Crystal record: W4PI (P4mm)

This crystal was derived from Sb4PI (P4mm; itself made from Ta2Se by substitution) by replacing Sb by W.

How was it computed?
We optimised the atoms and lattice with plane-wave rev-vdW-DF2 in Quantum ESPRESSO, keeping the symmetry. For comparison we relaxed it with optB88-vdW (VASP).

Computing times, on virtual CPUs of a shared server
Method | k-points | One run
rev-vdW-DF2 (Quantum ESPRESSO) | 9×9×3 | 2.2 min on 4 CPUs
optB88-vdW (VASP) | 9×9×3 | not given
r2SCAN (GPAW) | 9×9×3 | not given
One run is the wall time to compute the 6-atom cell from scratch, at fixed geometry with those k-points, plus any analysis of its bands, orbitals and charges, which differs between methods.

An atom moved by 0.9 Å as the cell relaxed, so its bonds may not be those that it was built with. A machine-learned potential finds that this structure, once disturbed, distorts and gains at least 107 meV per atom. The density of states is a broadened average over interpolated bands, and can be 20% or more from the value at the Fermi level itself. The formation energy's elemental references include the I2 molecule and orthorhombic P.

Where are the atoms?
data_W4PI
_symmetry_space_group_name_H-M 'P4mm'
_symmetry_Int_Tables_number 99
_cell_length_a 3.213
_cell_length_b 3.213
_cell_length_c 10.565
_cell_angle_alpha 90
_cell_angle_beta 90
_cell_angle_gamma 90
loop_
_atom_site_label
_atom_site_fract_x
_atom_site_fract_y
_atom_site_fract_z
P1 0.5 0.5 0.3395
W1 0.5 0.5 0.7944
W2 0 0 0.234
W3 0 0 0.9393
W4 0.5 0.5 0.0824
I1 0 0 0.6103

What is known of its stability?
In rev-vdW-DF2 it is unstable against its elements.

What does the calculation predict?
Method | Formation energy (eV/atom) | Volume per atom (Å³) | Density of states at E_F (states/eV per atom)
rev-vdW-DF2 | 0.211 | 18.18 | 0.60
optB88-vdW | n/a | 18.68 | 0.63

It has no band gap in rev-vdW-DF2, and the states at the Fermi level are mainly W d. With 11×11×4 k-points in place of 9×9×3, rev-vdW-DF2 gives a density of states at E_F of 0.68 states/eV per atom.